Relaxed structures: GaAlAsSb

In GaAlAsSb, one As atom in 8 was replaced by C, Si or Ge. All runs used one cell of 32 atoms, in which the atoms and the lattice relaxed.

C substituting for As in GaAlAsSb (Pmm2), 1 in 8, relaxed in r2SCAN (our DFT code):
{"group": "Fmm2", "cell": {"a": 16.483, "b": 16.484, "c": 11.724}, "sites": [["Al", "8c", 0, 0.1021, 0.5966], ["Al", "8c", 0, 0.1286, 0.1144], ["Al", "16e", 0.2497, 0.1235, 0.1171], ["As", "4a", 0, 0, 0.0001], ["As", "8b", 0.25, 0.25, 0.4998], ["As", "8c", 0, 0.2425, 0.503], ["As", "8d", 0.2431, 0, 0.4987], ["C", "4a", 0, 0, 0.5024], ["Ga", "8d", 0.1022, 0, 0.4025], ["Ga", "8d", 0.1289, 0, 0.8839], ["Ga", "16e", 0.1229, 0.25, 0.3818], ["Sb", "16e", 0.1208, 0.1237, 0.7462], ["Sb", "16e", 0.1235, 0.1207, 0.2548]]}

C substituting for As in GaAlAsSb (Pmm2), 1 in 8, relaxed in PBEsol (our DFT code):
{"group": "Fmm2", "cell": {"a": 16.425, "b": 16.446, "c": 11.694}, "sites": [["Al", "8c", 0, 0.1017, 0.5962], ["Al", "8c", 0, 0.1287, 0.1144], ["Al", "16e", 0.2499, 0.1235, 0.1172], ["As", "4a", 0, 0, 0.9999], ["As", "8b", 0.25, 0.25, 0.4995], ["As", "8c", 0, 0.242, 0.5036], ["As", "8d", 0.2425, 0, 0.4981], ["C", "4a", 0, 0, 0.5016], ["Ga", "8d", 0.1021, 0, 0.4028], ["Ga", "8d", 0.1291, 0, 0.8839], ["Ga", "16e", 0.1228, 0.2498, 0.3818], ["Sb", "16e", 0.1203, 0.1239, 0.7463], ["Sb", "16e", 0.1235, 0.1203, 0.2551]]}

C substituting for As in GaAlAsSb (Pmm2), 1 in 8, relaxed in PBE (CP2K):
{"group": "Fmm2", "cell": {"a": 16.692, "b": 16.728, "c": 11.863}, "sites": [["Al", "8d", 0.1017, 0, 0.6536], ["Al", "8d", 0.1298, 0, 0.1348], ["Al", "16e", 0.1225, 0.2498, 0.6319], ["As", "4a", 0, 0, 0.2476], ["As", "8b", 0.25, 0.25, 0.2478], ["As", "8c", 0, 0.2424, 0.7519], ["As", "8d", 0.2419, 0, 0.7476], ["C", "4a", 0, 0, 0.7474], ["Ga", "8c", 0, 0.1009, 0.8491], ["Ga", "8c", 0, 0.1284, 0.3653], ["Ga", "16e", 0.25, 0.1242, 0.8685], ["Sb", "16e", 0.1208, 0.1235, 0.9962], ["Sb", "16e", 0.1233, 0.1204, 0.5045]]}

Si substituting for As in GaAlAsSb (Pmm2), 1 in 8, relaxed in r2SCAN (our DFT code):
{"group": "Fmm2", "cell": {"a": 16.698, "b": 16.708, "c": 11.862}, "sites": [["Al", "8c", 0, 0.1241, 0.6127], ["Al", "8c", 0, 0.1246, 0.1156], ["Al", "16e", 0.2499, 0.1246, 0.6147], ["As", "4a", 0, 0, 0], ["As", "8b", 0.25, 0.25, 0.0005], ["As", "8c", 0, 0.2493, 0.0005], ["As", "8d", 0.2499, 0, 0.4988], ["Ga", "8d", 0.1208, 0, 0.3887], ["Ga", "8d", 0.1249, 0, 0.883], ["Ga", "16e", 0.125, 0.2494, 0.3835], ["Sb", "16e", 0.1246, 0.1255, 0.7504], ["Sb", "16e", 0.1254, 0.1238, 0.251], ["Si", "4a", 0, 0, 0.5018]]}

Si substituting for As in GaAlAsSb (Pmm2), 1 in 8, relaxed in PBEsol (our DFT code):
{"group": "Fmm2", "cell": {"a": 16.648, "b": 16.672, "c": 11.833}, "sites": [["Al", "8c", 0, 0.1241, 0.6125], ["Al", "8c", 0, 0.1245, 0.1157], ["Al", "16e", 0.2499, 0.1245, 0.6147], ["As", "4a", 0, 0, 0.9998], ["As", "8b", 0.25, 0.25, 0.0003], ["As", "8c", 0, 0.2492, 0.0003], ["As", "8d", 0.2499, 0, 0.4983], ["Ga", "8d", 0.1209, 0, 0.3889], ["Ga", "8d", 0.1248, 0, 0.883], ["Ga", "16e", 0.125, 0.2494, 0.3836], ["Sb", "16e", 0.1245, 0.1256, 0.7505], ["Sb", "16e", 0.1254, 0.1237, 0.2512], ["Si", "4a", 0, 0, 0.5017]]}

Ge substituting for As in GaAlAsSb (Pmm2), 1 in 8, relaxed in r2SCAN (our DFT code):
{"group": "Fmm2", "cell": {"a": 16.716, "b": 16.723, "c": 11.868}, "sites": [["Al", "8c", 0, 0.1244, 0.1157], ["Al", "8c", 0, 0.1255, 0.6137], ["Al", "16e", 0.25, 0.1246, 0.6146], ["As", "4a", 0, 0, 0], ["As", "8b", 0.25, 0.25, 0.0005], ["As", "8c", 0, 0.2488, 0.0003], ["As", "8d", 0.2496, 0, 0.9988], ["Ga", "8d", 0.1222, 0, 0.3877], ["Ga", "8d", 0.1245, 0, 0.8829], ["Ga", "16e", 0.1251, 0.2495, 0.3836], ["Ge", "4a", 0, 0, 0.5031], ["Sb", "16e", 0.1248, 0.1256, 0.7505], ["Sb", "16e", 0.1254, 0.1241, 0.2507]]}

Ge substituting for As in GaAlAsSb (Pmm2), 1 in 8, relaxed in PBEsol (our DFT code):
{"group": "Fmm2", "cell": {"a": 16.668, "b": 16.689, "c": 11.84}, "sites": [["Al", "8c", 0, 0.1243, 0.1158], ["Al", "8c", 0, 0.1257, 0.6136], ["Al", "16e", 0.2499, 0.1246, 0.6146], ["As", "4a", 0, 0, 0.9998], ["As", "8b", 0.25, 0.25, 0.0004], ["As", "8c", 0, 0.2487, 0], ["As", "8d", 0.2495, 0, 0.9983], ["Ga", "8d", 0.1223, 0, 0.3878], ["Ga", "8d", 0.1244, 0, 0.8829], ["Ga", "16e", 0.1252, 0.2494, 0.3837], ["Ge", "4a", 0, 0, 0.5031], ["Sb", "16e", 0.1248, 0.1256, 0.7506], ["Sb", "16e", 0.1255, 0.124, 0.251]]}

Ge substituting for As in GaAlAsSb (Pmm2), 1 in 8, relaxed in PBE (CP2K):
{"group": "Fmm2", "cell": {"a": 16.957, "b": 16.962, "c": 12.024}, "sites": [["Al", "8d", 0.1253, 0, 0.1336], ["Al", "8d", 0.1254, 0, 0.6357], ["Al", "16e", 0.125, 0.2492, 0.6348], ["As", "4a", 0, 0, 0.2466], ["As", "8b", 0.25, 0.25, 0.2496], ["As", "8c", 0, 0.2492, 0.7497], ["As", "8d", 0.2493, 0, 0.2497], ["Ga", "8c", 0, 0.1219, 0.8647], ["Ga", "8c", 0, 0.1248, 0.3629], ["Ga", "16e", 0.2498, 0.125, 0.8684], ["Ge", "4a", 0, 0, 0.747], ["Sb", "16e", 0.1243, 0.1257, 0.0009], ["Sb", "16e", 0.1243, 0.1245, 0.4996]]}
